Relaxed structures: SiS2

The amount of In in SiS2 was varied, by putting it in place of one Si atom in cells of 48, 24 and 12 atoms. In each cell the atoms and the lattice relaxed.

In substituting for Si in SiS2 (P21/c), 6.25% In, spin-polarized, relaxed in r2SCAN+D3(BJ):
48
Lattice="4.7619 -7.7361 5.6519 -4.8716 -7.8208 -5.6765 2.8634 -0.0003 -11.4253" pbc="T T T"
S -1.062 -6.712 -13.984
Si 2.183 -8.829 -12.091
Si 2.181 -1.184 -12.145
S 1.407 -6.939 -11.463
S 1.204 -10.577 -11.357
S 1.16 -2.9 -11.359
S -2.032 -8.614 -11.239
Si 1.531 -2.862 -9.26
Si 1.478 -10.64 -9.236
S 3.714 -6.69 -8.669
S 0.683 -12.527 -8.631
S 0.717 -4.725 -8.598
S 3.459 -10.86 -8.48
S 0.476 -8.895 -8.532
S -2.565 -6.655 -8.53
S 3.533 -3.087 -8.549
Si 2.727 -4.959 -7.92
Si 2.652 -12.729 -7.79
Si 0.748 -8.816 -6.416
Si 0.881 -1.032 -6.373
S 6.01 -7.108 -5.892
S -0.006 -6.913 -5.805
S 3.022 -5.014 -5.802
S 2.796 -12.668 -5.662
S -0.308 -10.504 -5.673
S -3.56 -8.971 -5.703
S 2.756 -8.627 -5.722
S -0.108 -2.794 -5.713
Si 1.997 -6.737 -5.086
Si 1.894 -14.469 -4.99
Si 0.028 -10.539 -3.562
Si 0.107 -2.873 -3.586
S 2.286 -6.714 -2.966
S -0.691 -4.764 -2.989
S -0.698 -12.433 -2.913
S 2.06 -10.684 -2.945
S 5.397 -8.801 -2.86
S -0.987 -8.836 -2.785
S 2.102 -3.097 -2.847
Si 1.326 -12.556 -2.212
Si 1.291 -4.981 -2.236
S 1.693 -12.443 -0.159
S 4.794 -6.912 -0.099
S 1.545 -5.004 -0.113
S 1.329 -8.626 0.026
Si 0.553 -6.734 0.639
In 0.572 -14.409 0.675
S 3.814 -8.928 2.804

In substituting for Si in SiS2 (P21/c), 6.25% In, spin-polarized, relaxed in rVV10:
48
Lattice="4.724 -7.7976 5.6922 -4.8394 -7.889 -5.7198 2.8738 -0.0014 -11.536" pbc="T T T"
S -1.012 -6.787 -14.073
Si 2.181 -1.195 -12.276
Si 2.176 -8.898 -12.219
S 1.408 -6.985 -11.566
S 1.186 -10.672 -11.485
S 1.151 -2.942 -11.486
S -1.986 -8.695 -11.331
Si 1.53 -2.889 -9.365
Si 1.467 -10.726 -9.339
S 0.666 -12.632 -8.711
S 3.753 -6.757 -8.738
S 0.72 -4.775 -8.678
S 3.472 -10.947 -8.568
S 0.459 -8.952 -8.634
S -2.521 -6.723 -8.582
S 3.559 -3.109 -8.642
Si 2.754 -5 -7.986
Si 2.659 -12.834 -7.855
Si 0.738 -8.884 -6.493
Si 0.874 -1.046 -6.448
S 5.969 -7.162 -5.97
S -0.013 -6.96 -5.857
S -3.511 -9.075 -5.764
S 2.771 -8.705 -5.786
S 3.053 -5.043 -5.843
S -0.121 -2.835 -5.788
S 2.807 -12.762 -5.701
S -0.329 -10.597 -5.746
Si 2.017 -6.792 -5.125
Si 1.896 -14.589 -5.025
Si 0.009 -10.621 -3.609
Si 0.098 -2.901 -3.635
S 2.065 -10.765 -2.977
S 2.312 -6.786 -2.981
S -0.7 -4.813 -3.011
S -0.721 -12.534 -2.939
S 5.351 -8.864 -2.919
S 2.12 -3.123 -2.888
S -1.012 -8.889 -2.828
Si 1.327 -12.658 -2.221
Si 1.309 -5.026 -2.248
S 1.698 -12.527 -0.146
S 4.743 -6.965 -0.113
S 1.573 -5.035 -0.101
S 1.338 -8.705 0.019
In 0.59 -14.549 0.696
Si 0.57 -6.788 0.657
S 3.76 -8.993 2.797

In substituting for Si in SiS2 (P21/c), 6.25% In, spin-polarized, relaxed in HSE06+D3(BJ):
48
Lattice="4.689 -7.5927 5.548 -4.7656 -7.6688 -5.589 2.8876 -0.0188 -11.2978" pbc="T T T"
S -0.974 -6.635 -13.714
Si 2.222 -8.664 -11.997
S 1.228 -10.398 -11.284
S 1.474 -6.779 -11.343
S 1.2 -2.928 -11.284
S -1.943 -8.477 -11.088
Si 1.514 -10.43 -9.172
Si 1.57 -2.854 -9.194
S 0.734 -12.303 -8.535
S 0.507 -8.687 -8.491
S 3.76 -6.612 -8.538
S 0.757 -4.685 -8.487
S 3.553 -3.031 -8.464
S 3.488 -10.62 -8.414
S -2.48 -6.564 -8.381
Si 2.762 -4.891 -7.802
Si 2.701 -12.477 -7.7
Si 0.761 -8.66 -6.385
Si 0.893 -0.989 -6.352
S -0.273 -10.359 -5.665
S 2.756 -8.496 -5.67
S 5.968 -7.072 -5.731
S 0.013 -6.771 -5.74
S 3.046 -4.908 -5.698
S -0.125 -2.734 -5.705
S 2.852 -12.389 -5.578
S -3.404 -8.843 -5.63
Si 2.004 -6.623 -5.006
Si 1.938 -14.181 -4.939
In -3.957 -6.617 -4.806
Si 0.04 -10.345 -3.562
Si 0.139 -2.795 -3.588
S 5.333 -8.641 -2.961
S -0.683 -12.233 -2.902
S 2.053 -10.47 -2.914
S 2.276 -6.631 -2.897
S -0.673 -4.658 -2.949
S 2.126 -3.031 -2.878
S -0.973 -8.637 -2.81
Si 1.327 -12.334 -2.178
Si 1.309 -4.877 -2.203
Si -0.599 -1.238 -0.722
S 4.748 -6.735 -0.177
S 1.639 -12.179 -0.128
S 1.577 -4.869 -0.089
S 1.336 -8.479 0.002
Si 0.586 -6.596 0.645
S 3.782 -8.695 2.721

In substituting for Si in SiS2 (P21/c), 12.5% In, spin-polarized, relaxed in r2SCAN+D3(BJ):
24
Lattice="4.6803 0.1161 5.5261 0.1688 7.7998 0.0124 -7.8658 -0.1372 5.9468" pbc="T T T"
Si -1.253 4.895 2.204
S -2.081 3.03 2.855
S -2.182 6.69 2.916
S 0.721 4.655 2.983
S 0.858 1.05 3.114
Si -0.121 2.822 3.696
Si 4.132 6.715 4.831
Si -2.003 6.774 5.058
S 3.052 0.764 5.402
S -2.961 0.866 5.646
S 3.106 4.993 5.618
S -3.112 5.083 5.722
S -0.004 2.838 5.822
S -6.024 2.982 5.775
S -0.047 6.962 5.879
S -6.439 6.495 5.972
Si -0.994 1.064 6.46
In -7.125 1.015 6.591
Si -2.88 4.993 7.847
S -3.628 3.097 8.469
S -0.864 4.831 8.511
S -0.747 1.131 8.582
S -3.975 6.633 8.641
Si -1.631 2.966 9.23

In substituting for Si in SiS2 (P21/c), 12.5% In, spin-polarized, relaxed in rVV10:
24
Lattice="4.6857 0.1113 5.599 0.1621 7.856 0.0104 -7.8482 -0.1335 6.0028" pbc="T T T"
Si -1.266 4.932 2.219
S -2.096 3.048 2.899
S -2.205 6.751 2.938
S 0.738 4.693 3.002
S 0.877 1.041 3.171
Si -0.106 2.841 3.744
Si 4.119 6.766 4.89
Si -2.013 6.82 5.105
S 3.049 0.773 5.487
S -2.964 0.878 5.719
S 3.09 5.012 5.682
S -5.978 3.026 5.833
S -3.129 5.104 5.774
S 0.027 2.874 5.896
S -0.03 7.003 5.938
S -6.397 6.529 5.984
Si -0.97 1.074 6.543
In -7.082 1.019 6.671
Si -2.891 5.03 7.925
S -3.632 3.112 8.578
S -0.843 4.872 8.592
S -0.709 1.129 8.688
S -3.988 6.696 8.726
Si -1.605 2.985 9.343

In substituting for Si in SiS2 (P21/c), 12.5% In, spin-polarized, relaxed in HSE06+D3(BJ):
24
Lattice="4.5667 0.1408 5.4161 0.1822 7.6136 0.0361 -7.8216 -0.1304 5.9519" pbc="T T T"
Si -1.24 4.785 2.167
S -2.047 2.927 2.848
S -2.159 6.583 2.861
S 0.726 4.576 2.954
S 0.876 0.994 3.159
Si -0.107 2.774 3.722
Si 4.008 6.576 4.701
Si -2.017 6.628 5
S 2.894 0.799 5.268
S 2.992 4.859 5.481
S -2.973 0.893 5.599
S -3.145 4.95 5.635
S -0.016 2.822 5.834
S -5.995 2.943 5.829
S -0.078 6.775 5.847
S -6.436 6.343 6
Si -1.024 1.05 6.439
In -7.107 1.009 6.643
Si -2.923 4.895 7.753
S -3.674 3.02 8.409
S -0.924 4.755 8.439
S -4.013 6.544 8.527
S -0.805 1.076 8.553
Si -1.688 2.911 9.181

In substituting for Si in SiS2 (P21/c), 25% In, spin-polarized, relaxed in r2SCAN+D3(BJ):
12
Lattice="-0.721 0.1788 5.8606 6.0614 0.0619 0.6494 0.0767 7.8349 0.2835" pbc="T T T"
S 4.402 0.733 0.52
In 0.535 1.132 0.897
S 4.591 5.026 1.01
S 1.148 4.825 2.891
Si 5.131 5.072 3.072
S 1.321 1.185 3.245
S 4.445 3.212 3.849
Si 0.434 3.046 3.863
S 4.223 6.832 3.874
S 0.709 7.109 5.7
S 0.907 3.301 5.869
Si 4.657 6.98 5.971

In substituting for Si in SiS2 (P21/c), 25% In, spin-polarized, relaxed in rVV10:
12
Lattice="-0.8531 0.084 5.9275 5.9717 0.1594 0.5053 0.2052 8.0352 0.1678" pbc="T T T"
S 4.32 0.827 0.389
S 4.532 5.258 0.748
In 0.631 1.131 0.865
S 1.164 4.897 2.873
Si 5.047 5.271 2.855
S 1.323 1.235 3.254
S 4.32 3.385 3.612
S 4.156 7.053 3.674
Si 0.408 3.081 3.816
S 0.696 7.069 5.816
Si 4.58 7.134 5.81
S 0.766 3.331 5.892

In substituting for Si in SiS2 (P21/c), 25% In, spin-polarized, relaxed in HSE06+D3(BJ):
12
Lattice="-0.7392 0.1912 5.7908 5.9621 0.0515 0.6111 0.06 7.6929 0.2987" pbc="T T T"
In 0.514 1.103 0.936
S 4.494 4.899 0.93
S 1.123 4.76 2.881
Si 5.024 4.977 2.984
S 1.284 1.127 3.276
S 4.337 3.132 3.776
S 4.115 6.743 3.753
Si 0.405 2.998 3.866
S 0.679 7 5.633
Si 4.532 6.866 5.842
S 0.871 3.274 5.861
S 3.579 0.926 6.256
